Relaxed structures: TaNbP2

In TaNbP2, every P atom was replaced by N or Sb. Each began in the structure of TaNbP2, and the atoms and the lattice relaxed within its symmetry.

TaNbP2 (Imm2), relaxed in PW91 (GPAW):
{"group": "Imm2", "cell": {"a": 3.335, "b": 3.349, "c": 11.445}, "sites": [["Nb", "2b", 0, 0.5, 0.75], ["P", "2a", 0, 0, 0.0828], ["P", "2b", 0, 0.5, 0.3329], ["Ta", "2a", 0, 0, 0.4996]]}

TaNbN2 (Imm2), relaxed in PW91 (GPAW):
{"group": "Imm2", "cell": {"a": 2.91, "b": 2.911, "c": 10.303}, "sites": [["N", "2a", 0, 0, 0.9195], ["N", "2b", 0, 0.5, 0.1662], ["Nb", "2b", 0, 0.5, 0.749], ["Ta", "2a", 0, 0, 0.4999]]}

TaNbSb2 (Imm2), relaxed in PBE (VASP):
{"group": "Imm2", "cell": {"a": 3.721, "b": 3.749, "c": 12.28}, "sites": [["Nb", "2b", 0, 0.5, 0.7518], ["Sb", "2a", 0, 0, 0.0814], ["Sb", "2b", 0, 0.5, 0.3311], ["Ta", "2a", 0, 0, 0.5011]]}

TaNbSb2 (Imm2), relaxed in PW91 (GPAW):
{"group": "Imm2", "cell": {"a": 3.713, "b": 3.744, "c": 12.307}, "sites": [["Nb", "2b", 0, 0.5, 0.7516], ["Sb", "2a", 0, 0, 0.0816], ["Sb", "2b", 0, 0.5, 0.3313], ["Ta", "2a", 0, 0, 0.5008]]}

TaNbSb2 (Imm2), relaxed in PBEsol (SIESTA):
{"group": "Imm2", "cell": {"a": 3.706, "b": 3.731, "c": 12.135}, "sites": [["Nb", "2b", 0, 0.5, 0.752], ["Sb", "2a", 0, 0, 0.0809], ["Sb", "2b", 0, 0.5, 0.3309], ["Ta", "2a", 0, 0, 0.5015]]}
